Crystal record: LuCoSi2 (Immm)

The starting structure is that of LuNiGe2 (Immm), with Ni replaced by Co, and Ge replaced by Si.

Method
VASP relaxed the atoms and the lattice in PBE, with PBE PAW potentials (Si, Co, Lu_3), a 520 eV cutoff, Gaussian smearing of 0.1 eV and 7×7×7 k-points along the computed cell's own vectors. The spins are collinear and spin–orbit coupling is left out, so no moment has an orbital part. An atom's moment is the part within a sphere round it, so the atoms' moments needn't add up to the cell's.

Computing times, on virtual CPUs of a shared server
Method | k-points | Work | Runs | Total CPU time
PBE (VASP) | 7×7×7 | 1 cell of 16 atoms, relaxed | 4 | 5.2 h
A total includes any relaxation, mostly from another method's geometry, and further runs for band edges, spin states, other properties or references, whose cells and meshes can differ.

The PBE formation energy is against the pure elements, each relaxed by the same method, and has no fitted corrections. In a test on known compounds, such values lay typically 0.05 eV per atom from measured enthalpies, and over 0.18 in one case of ten. It doesn't show whether the crystal is stable against other compounds.

Structure
The crystal is orthorhombic (Immm). Its 16-atom cell in JSON:
{"lattice_angstrom": [[-3.9971, 0.0, 0.0], [0.0, 8.3201, 0.0], [1.9986, -4.1601, -7.5134]], "species": ["Si", "Si", "Si", "Si", "Si", "Si", "Si", "Si", "Co", "Co", "Co", "Co", "Lu", "Lu", "Lu", "Lu"], "fractional": [[0.6961, 0.5384, 0.3922], [0.9155, 0.4155, 0.831], [0.9222, 0.9222, 0.8444], [0.3039, 0.4616, 0.6078], [0.0778, 0.0778, 0.1556], [0.6961, 0.8538, 0.3922], [0.0845, 0.5845, 0.169], [0.3039, 0.1462, 0.6078], [0.8532, 0.6029, 0.7064], [0.1468, 0.3971, 0.2936], [0.8532, 0.1036, 0.7064], [0.1468, 0.8964, 0.2936], [0.5, 0.2396, 0.0], [0.5, 0.7604, 0.0], [0.7068, 0.2068, 0.4135], [0.2932, 0.7932, 0.5865]]}

Spin moments in μB, in the same order of atoms:
PBE: 0.00 0.00 0.00 0.00 0.00 0.00 0.00 0.00 0.00 0.00 0.00 0.00 0.00 0.00 0.00 0.00

Results
Property | Method and value
Net spin moment of the 16-atom cell | PBE gives 0.00 μB
Formation energy | PBE gives −0.734 eV/atom
Volume | PBE gives 15.62 Å³ per atom

In PBE the state given has no atom with a moment of 0.1 μB or more, and no gap or one of under 0.1 eV. Its spins started with sizes of 2.5 μB on Co. The crystal was first relaxed from a start with parallel spins, and two other patterns of signs were then tried at that geometry. Both ended with much the same moments as the first. An order that wasn't tried may lie lower. The relaxation kept the symmetry of the atoms and their starting spins. Any distortions of under 0.02 Å were then averaged out.